Monoclinic VWRu2Ni4Si10 from first principles

This crystal was built from WRuNi2Si5 (Imm2; itself made from NiSi2 by substitution) by replacing 50% of the W by V in an ordered pattern.

VASP relaxed the cell in r2SCAN, with PBE PAW potentials (Si, V_sv, Ni, Ru_pv, W_sv), a 500 eV cutoff, Gaussian smearing of 0.1 eV. A copy was also relaxed with PBEsol (VASP).

Computing times, on virtual CPUs of a shared Intel Xeon server
Method | k-points | One run
r2SCAN (VASP) | 5×5×5 | not given
r2SCAN (GPAW) | 5×5×5 | 15 min on 8 CPUs
PBEsol (VASP) | 5×5×5 | not given
r2SCAN-L (VASP) | 5×5×5 | not given
One run is the wall time to compute the 18-atom cell from scratch, at fixed geometry with those k-points, plus any analysis of its bands, orbitals and charges, which differs between methods.

The properties listed below are for a state with no moment on Ni. The density of states is a broadened average over interpolated bands, and can be 20% or more from the value at the Fermi level itself.

The crystal is monoclinic (C2). Its primitive cell in fractional coordinates:
a, b, c = 5.52, 5.523, 8.701 Å; α, β, γ = 108.5°, 90.2°, 89.38°
Si 0.75 0.6744 0.8487
Si 0.25 0.1742 0.8484
Si 0.75 0.4912 0.4824
Si 0.25 0.992 0.4841
Si 0.75 0.9944 0.4887
Si 0.25 0.4957 0.4914
Si 0.75 0.8361 0.1723
Si 0.25 0.3355 0.171
Si 0.75 0.3333 0.1667
Si 0.25 0.8336 0.1673
Ni 0.9969 0.0086 0.0126
Ni 0.5031 0.504 0.0126
Ni 0.4979 0.1621 0.3238
Ni 0.0021 0.6617 0.3238
Ru 0.9973 0.331 0.6666
Ru 0.5027 0.8356 0.6666
V 0.75 0.1671 0.8342
W 0.25 0.6695 0.8389

Property | Method and value
Formation energy (eV/atom) | r2SCAN gives −0.320, PBEsol gives −0.378
Volume per atom (Å³) | r2SCAN gives 13.98, PBEsol gives 13.91
Density of states within 0.4 eV of E_F (states/eV per atom) | r2SCAN gives 0.27, PBEsol gives 0.32

It has no band gap in r2SCAN. The machine-learned potential SevenNet-l3i5 has no result, as it relaxes the crystal to another structure.

Its r2SCAN energy of mixing from WRuNi2Si5 and VRuNi2Si5 in the Imm2 structure is −6 meV/atom.